Relaxed structures: Sn2Te2Se

Sheets with different numbers of (0001) layers were taken from layered Sn2Te2Se, stacked as in the bulk. Indices refer to the conventional cell of the ordered crystal (R-3m). Each sheet stands free in vacuum, and its atoms and in-plane lattice relaxed.

Sn2Te2Se (R-3m), relaxed in rVV10 (our DFT code):
{"group": "R-3m", "cell": {"a": 4.281, "c": 29.466}, "sites": [["Se", "3a", 0, 0, 0], ["Sn", "6c", 0, 0, 0.3949], ["Te", "6c", 0, 0, 0.2134]]}

Sn2Te2Se (R-3m), relaxed in LDA (CP2K):
{"group": "R-3m", "cell": {"a": 4.133, "c": 28.721}, "sites": [["Se", "3a", 0, 0, 0], ["Sn", "6c", 0, 0, 0.3937], ["Te", "6c", 0, 0, 0.2146]]}

A sheet of Sn2Te2Se (R-3m), 1 layer, relaxed in r2SCAN+rVV10 (our DFT code):
5
Lattice="4.1643 0 0 -2.0822 3.6064 0 0 0 20.0684" pbc="T T F"
Te 2.082 1.202 6.635
Sn 0 2.404 8.299
Se 0 0 10.034
Sn 2.082 1.202 11.77
Te 0 2.404 13.434

A sheet of Sn2Te2Se (R-3m), 1 layer, relaxed in rVV10 (our DFT code):
5
Lattice="4.2428 0 0 -2.1214 3.6744 0 0 0 20.0684" pbc="T T F"
Te 2.121 1.225 6.523
Sn 0 2.45 8.23
Se 0 0 10.034
Sn 2.121 1.225 11.839
Te 0 2.45 13.545

A sheet of Sn2Te2Se (R-3m), 1 layer, relaxed in LDA (CP2K):
5
Lattice="4.109 0 0 -2.0545 3.5585 0 0 0 20.0684" pbc="T T F"
Te 2.055 1.186 6.654
Sn 0 2.372 8.314
Se 0 0 10.034
Sn 2.055 1.186 11.754
Te 0 2.372 13.414

A sheet of Sn2Te2Se (R-3m), 2 layers, relaxed in r2SCAN+rVV10 (our DFT code):
10
Lattice="4.1642 0 0 -2.0821 3.6063 0 0 0 29.8921" pbc="T T F"
Te 2.082 1.202 6.592
Sn 0 2.404 8.256
Se 0 0 10.026
Sn 2.082 1.202 11.755
Te 0 2.404 13.432
Te 0 0 16.46
Sn 2.082 1.202 18.137
Se 0 2.404 19.866
Sn 0 0 21.636
Te 2.082 1.202 23.3

A sheet of Sn2Te2Se (R-3m), 2 layers, relaxed in rVV10 (our DFT code):
10
Lattice="4.2549 0 0 -2.1274 3.6848 0 0 0 29.8921" pbc="T T F"
Te 2.127 1.228 6.5
Sn 0 2.457 8.201
Se 0 0 10.069
Sn 2.127 1.228 11.839
Te 0 2.457 13.584
Te 0 0 16.309
Sn 2.127 1.228 18.053
Se 0 2.457 19.823
Sn 0 0 21.691
Te 2.127 1.228 23.392

A sheet of Sn2Te2Se (R-3m), 2 layers, relaxed in LDA (CP2K):
10
Lattice="4.1176 0 0 -2.0588 3.5659 0 0 0 29.8921" pbc="T T F"
Te 2.059 1.189 6.771
Sn 0 2.377 8.428
Se 0 0 10.172
Sn 2.059 1.189 11.892
Te 0 2.377 13.576
Te 0 0 16.316
Sn 2.059 1.189 18
Se 0 2.377 19.72
Sn 0 0 21.464
Te 2.059 1.189 23.121
